Relaxed structures: BaMoO3

One point defect at a time was put into BaMoO3: Mo vacancy; Ba-on-Mo antisite; Ba vacancy. The perfect cell has 35 atoms. Its lattice was held, and the atoms relaxed.

A neutral Mo vacancy in BaMoO3 (Pm-3m), 35-atom cell, relaxed in r2SCAN (VASP):
{"group": "R-3", "cell": {"a": 15.124, "c": 7.001}, "sites": [["Ba", "3b", 0, 0, 0.5], ["Ba", "18f", 0.0453, 0.8191, 0.1609], ["Mo", "18f", 0.0476, 0.8072, 0.6637], ["O", "9d", 0, 0.5, 0.5], ["O", "18f", 0.0242, 0.403, 0.8395], ["O", "18f", 0.0265, 0.8955, 0.8135], ["O", "18f", 0.0721, 0.2185, 0.4996]]}

A neutral Mo vacancy in BaMoO3 (Pm-3m), 35-atom cell, relaxed in PBEsol (Quantum ESPRESSO):
{"group": "R-3", "cell": {"a": 15.023, "c": 6.954}, "sites": [["Ba", "3b", 0, 0, 0.5], ["Ba", "18f", 0.0452, 0.8194, 0.1604], ["Mo", "18f", 0.0478, 0.8072, 0.6635], ["O", "9d", 0, 0.5, 0.5], ["O", "18f", 0.0244, 0.4029, 0.8409], ["O", "18f", 0.0263, 0.8963, 0.8141], ["O", "18f", 0.0722, 0.2185, 0.4997]]}

A neutral Ba-on-Mo antisite in BaMoO3 (Pm-3m), 35-atom cell, relaxed in r2SCAN (VASP):
{"group": "R-3", "cell": {"a": 15.124, "c": 7.001}, "sites": [["Ba", "3a", 0, 0, 0], ["Ba", "3b", 0, 0, 0.5], ["Ba", "18f", 0.0467, 0.8117, 0.1661], ["Mo", "18f", 0.0509, 0.8042, 0.6544], ["O", "9d", 0, 0.5, 0.5], ["O", "18f", 0.0256, 0.4014, 0.8485], ["O", "18f", 0.0264, 0.8913, 0.8031], ["O", "18f", 0.0722, 0.2216, 0.5012]]}

A neutral Ba-on-Mo antisite in BaMoO3 (Pm-3m), 35-atom cell, relaxed in PBEsol (Quantum ESPRESSO):
{"group": "R-3", "cell": {"a": 15.023, "c": 6.954}, "sites": [["Ba", "3a", 0, 0, 0], ["Ba", "3b", 0, 0, 0.5], ["Ba", "18f", 0.0466, 0.8117, 0.1655], ["Mo", "18f", 0.0515, 0.8042, 0.6529], ["O", "9d", 0, 0.5, 0.5], ["O", "18f", 0.0258, 0.4014, 0.8506], ["O", "18f", 0.0261, 0.891, 0.802], ["O", "18f", 0.0717, 0.2217, 0.5018]]}

A neutral Ba vacancy in BaMoO3 (Pm-3m), 35-atom cell, relaxed in r2SCAN (VASP):
{"group": "R-3", "cell": {"a": 15.124, "c": 7.001}, "sites": [["Ba", "18f", 0.0462, 0.8105, 0.6694], ["Mo", "3b", 0, 0, 0.5], ["Mo", "18f", 0.0468, 0.8123, 0.1644], ["O", "9e", 0, 0.5, 0], ["O", "18f", 0.0236, 0.4053, 0.3346], ["O", "18f", 0.0237, 0.9038, 0.3365], ["O", "18f", 0.0718, 0.215, 0.0003]]}

A neutral Ba vacancy in BaMoO3 (Pm-3m), 35-atom cell, relaxed in PBEsol (Quantum ESPRESSO):
{"group": "R-3", "cell": {"a": 15.023, "c": 6.954}, "sites": [["Ba", "18f", 0.0463, 0.8107, 0.6697], ["Mo", "3b", 0, 0, 0.5], ["Mo", "18f", 0.0469, 0.8119, 0.1647], ["O", "9e", 0, 0.5, 0], ["O", "18f", 0.0234, 0.9039, 0.3361], ["O", "18f", 0.0237, 0.4051, 0.3341], ["O", "18f", 0.072, 0.2152, 0]]}
